MgPt6Ga (P4/mmm)

The starting structure is a calculated one from the Alexandria database (agm005754847).

How was it computed?
Our DFT code relaxed the cell in PBEsol, with our DFT code's soft PAW datasets, plane waves to 420 eV, Gaussian smearing of 0.1 eV. A copy was also relaxed with the hybrid HSE06 (our DFT code), the machine-learned potential MACE-MPA-0 and r2SCAN (GPAW).

Computing times, on virtual CPUs of a shared AMD EPYC server
Method | k-points | One run
PBEsol (our DFT code) | 9×9×5 | 38 s on 1 CPU
TASK (VASP) | 9×9×5 | not given
r2SCAN+SOC (VASP) | 9×9×5 | not given
r2SCAN (GPAW) | 9×9×5 | not given
MN12-SX (VASP) | 8×8×4 | not given
HSE06 (our DFT code) | 7×7×4 | 41 s on 4 CPUs
MACE-MPA-0 | n/a | under 1 s on 1 CPU
One run is the wall time to compute the 8-atom cell from scratch, at fixed geometry with those k-points, plus any analysis of its bands, orbitals and charges, which differs between methods. MN12-SX (VASP) takes its exact exchange from every second k-point along each axis.

HSE06 tends to make a metal's bands too wide and its moments too large, so a GGA is often nearer to measurement. The density of states is a broadened average over interpolated bands, and can be 20% or more from the value at the Fermi level itself.

Where are the atoms?
The crystal is tetragonal (P4/mmm). Its primitive cell in extended XYZ format, in Å:
8
Lattice="3.9011 0 0 0 3.9011 0 0 0 7.7956" pbc="T T T"
Mg 0 0 0
Ga 0 0 3.898
Pt 1.951 1.951 0
Pt 1.951 1.951 3.898
Pt 0 1.951 1.971
Pt 0 1.951 5.825
Pt 1.951 0 1.971
Pt 1.951 0 5.825

What does the calculation predict?
Property | PBEsol | HSE06 | MACE-MPA-0 | r2SCAN
Formation energy (eV/atom) | −0.515 | −0.640 | −0.519 | −0.545
Volume per atom (Å³) | 14.83 | 14.92 | 15.41 | 15.13
Bulk modulus (GPa) | 230 | 226 | 189 | n/a
Density of states at E_F (states/eV per atom) | 0.67 | 0.54 | n/a | 0.70
Shear modulus (GPa) | 92 | 86 | 65 | n/a
Debye temperature from elasticity (K) | 309 | 300 | 263 | n/a
Highest phonon at Γ (cm⁻¹) | 294 | 291 | 264 | n/a

It has no band gap in PBEsol, and the states at the Fermi level are mainly Pt d. It has none in MN12-SX or HSE06 either.

What is known of its stability?
At 0 K, PBEsol finds no imaginary vibration at the zone centre.